Relaxed structures: ZrSi5N8

Biaxial strain was applied to ZrSi5N8 in the (100) plane. Positive strain is tensile. Indices refer to the conventional cell of the ordered crystal (Pm). The atoms and the rest of the lattice relaxed, so that the only stress is the imposed one.

ZrSi5N8 (Pm), -0.8% biaxial strain in the (100) plane, relaxed in PBE (VASP):
{"group": "Pm", "cell": {"a": 7.818, "b": 2.98, "c": 7.846, "beta": 117.63}, "sites": [["N", "1a", 0.3541, 0, 0.2933], ["N", "1a", 0.3552, 0, 0.7027], ["N", "1a", 0.6914, 0, 0.0282], ["N", "1a", 0.9736, 0, 0.6589], ["N", "1b", 0.2863, 0.5, 0.9717], ["N", "1b", 0.67, 0.5, 0.3348], ["N", "1b", 0.6779, 0.5, 0.7062], ["N", "1b", 0.994, 0.5, 0.3006], ["Si", "1a", 0.2299, 0, 0.835], ["Si", "1a", 0.6015, 0, 0.7784], ["Si", "1b", 0.4164, 0.5, 0.2263], ["Si", "1b", 0.7518, 0.5, 0.1631], ["Si", "1b", 0.8252, 0.5, 0.5869], ["Zr", "1a", 0.1728, 0, 0.4138]]}

ZrSi5N8 (Pm), -1.6% biaxial strain in the (100) plane, relaxed in PBE (VASP):
{"group": "Pm", "cell": {"a": 7.755, "b": 2.956, "c": 7.862, "beta": 117.15}, "sites": [["N", "1a", 0.3527, 0, 0.2949], ["N", "1a", 0.3567, 0, 0.7054], ["N", "1a", 0.6924, 0, 0.027], ["N", "1a", 0.9746, 0, 0.6551], ["N", "1b", 0.2839, 0.5, 0.9731], ["N", "1b", 0.6692, 0.5, 0.3332], ["N", "1b", 0.6793, 0.5, 0.7054], ["N", "1b", 0.9942, 0.5, 0.3], ["Si", "1a", 0.2295, 0, 0.8363], ["Si", "1a", 0.6032, 0, 0.779], ["Si", "1b", 0.4146, 0.5, 0.2264], ["Si", "1b", 0.7522, 0.5, 0.162], ["Si", "1b", 0.8247, 0.5, 0.5833], ["Zr", "1a", 0.1728, 0, 0.4188]]}

ZrSi5N8 (Pm), -2.4% biaxial strain in the (100) plane, relaxed in PBE (VASP):
{"group": "Pm", "cell": {"a": 7.692, "b": 2.932, "c": 7.88, "beta": 116.7}, "sites": [["N", "1a", 0.3514, 0, 0.2964], ["N", "1a", 0.3581, 0, 0.708], ["N", "1a", 0.6936, 0, 0.026], ["N", "1a", 0.9755, 0, 0.6517], ["N", "1b", 0.2813, 0.5, 0.9744], ["N", "1b", 0.6685, 0.5, 0.3317], ["N", "1b", 0.6806, 0.5, 0.7046], ["N", "1b", 0.9947, 0.5, 0.2997], ["Si", "1a", 0.2289, 0, 0.8374], ["Si", "1a", 0.6048, 0, 0.7795], ["Si", "1b", 0.4127, 0.5, 0.2263], ["Si", "1b", 0.7528, 0.5, 0.161], ["Si", "1b", 0.8241, 0.5, 0.5799], ["Zr", "1a", 0.173, 0, 0.4236]]}

ZrSi5N8 (Pm), -2.4% biaxial strain in the (100) plane, other dimensions held, relaxed in PBE (VASP):
{"group": "Pm", "cell": {"a": 7.692, "b": 2.932, "c": 7.788, "beta": 117.56}, "sites": [["N", "1a", 0.3547, 0, 0.2992], ["N", "1a", 0.3571, 0, 0.7061], ["N", "1a", 0.6894, 0, 0.0254], ["N", "1a", 0.9762, 0, 0.6546], ["N", "1b", 0.2836, 0.5, 0.9748], ["N", "1b", 0.6695, 0.5, 0.3334], ["N", "1b", 0.6812, 0.5, 0.7053], ["N", "1b", 0.9925, 0.5, 0.2957], ["Si", "1a", 0.2306, 0, 0.8376], ["Si", "1a", 0.6037, 0, 0.7771], ["Si", "1b", 0.4147, 0.5, 0.2289], ["Si", "1b", 0.749, 0.5, 0.1597], ["Si", "1b", 0.8263, 0.5, 0.5835], ["Zr", "1a", 0.1713, 0, 0.4187]]}
